Relaxed structures: LaPdGaAl2

The outermost plane of Al on both faces of a (100) film of LaPdGaAl2 was replaced by Si, In or Tl. The film has 20 atoms in its cell. They relaxed, at the in-plane lattice that an earlier step gave it.

A (100) film of LaPdGaAl2, about 9 Å thick ({100} on the underlying tetragonal axes), relaxed in PBEsol:
20
Lattice="4.3729 0 0 0 10.5498 0 0 0 19.4534" pbc="T T F"
Al 2.186 1.08 6.379
Al 0 2.616 6.421
La 2.186 5.283 6.623
Ga 0 7.814 6.565
Pd 2.186 9.085 6.607
La 0 10.501 8.54
Pd 0 3.816 8.583
Ga 2.186 2.554 8.657
Al 0 6.235 8.726
Al 2.186 7.816 8.722
Al 2.186 0.96 10.728
Al 0 2.541 10.732
Ga 0 7.829 10.796
La 2.186 5.226 10.913
Pd 2.186 9.091 10.87
La 0 0.008 12.831
Pd 0 3.81 12.846
Ga 2.186 2.539 12.889
Al 2.186 7.891 13.032
Al 0 6.355 13.074

A (100) film of LaPdGaAl2, about 9 Å thick ({100} on the underlying tetragonal axes), with Si for the outermost Al, relaxed in PBEsol:
20
Lattice="4.3729 0 0 0 10.5498 0 0 0 19.6956" pbc="T T F"
Si 0 2.509 6.657
La 2.186 4.742 6.735
Ga 0 8.048 6.691
Pd 2.186 9.409 6.741
Si 2.186 1.317 6.81
Al 0 6.116 8.595
Al 2.186 7.79 8.624
La 0 0.094 8.736
Pd 0 3.685 8.804
Ga 2.186 2.54 9.132
Ga 0 7.815 10.564
Pd 2.186 8.96 10.892
La 2.186 5.369 10.96
Al 2.186 0.841 11.1
Al 0 2.516 11.072
Si 0 6.592 12.885
Ga 2.186 2.773 13.004
Pd 0 4.134 12.955
Si 2.186 7.784 13.039
La 0 10.016 12.961

A (100) film of LaPdGaAl2, about 9 Å thick ({100} on the underlying tetragonal axes), with In for the outermost Al, relaxed in PBEsol:
20
Lattice="4.3729 0 0 0 10.5498 0 0 0 19.6956" pbc="T T F"
In 0 2.903 6.061
In 2.186 1.081 6.295
La 2.186 5.363 6.736
Ga 0 7.747 6.706
Pd 2.186 8.972 6.778
La 0 10.462 8.637
Pd 0 3.762 8.654
Ga 2.186 2.583 8.793
Al 0 6.164 8.893
Al 2.186 7.763 8.919
Al 2.186 0.889 10.803
Al 0 2.488 10.777
Ga 0 7.858 10.903
Pd 2.186 9.037 11.042
La 2.186 5.187 11.059
Pd 0 3.697 12.918
La 0 0.088 12.96
Ga 2.186 2.472 12.989
In 0 6.356 13.4
In 2.186 8.178 13.635

A (100) film of LaPdGaAl2, about 9 Å thick ({100} on the underlying tetragonal axes), with Tl for the outermost Al, relaxed in PBEsol:
20
Lattice="4.3729 0 0 0 10.5498 0 0 0 19.6956" pbc="T T F"
Tl 0 3.072 5.787
Tl 2.186 1.091 6.253
La 2.186 5.37 6.747
Ga 0 7.723 6.724
Pd 2.186 8.935 6.811
Pd 0 3.725 8.591
La 0 10.432 8.625
Ga 2.186 2.582 8.817
Al 0 6.127 8.898
Al 2.186 7.743 8.957
Al 0 2.468 10.739
Al 2.186 0.852 10.797
Ga 0 7.857 10.879
La 2.186 5.157 11.071
Pd 2.186 9 11.105
La 0 0.095 12.949
Pd 0 3.66 12.885
Ga 2.186 2.449 12.971
Tl 0 6.366 13.443
Tl 2.186 8.347 13.908
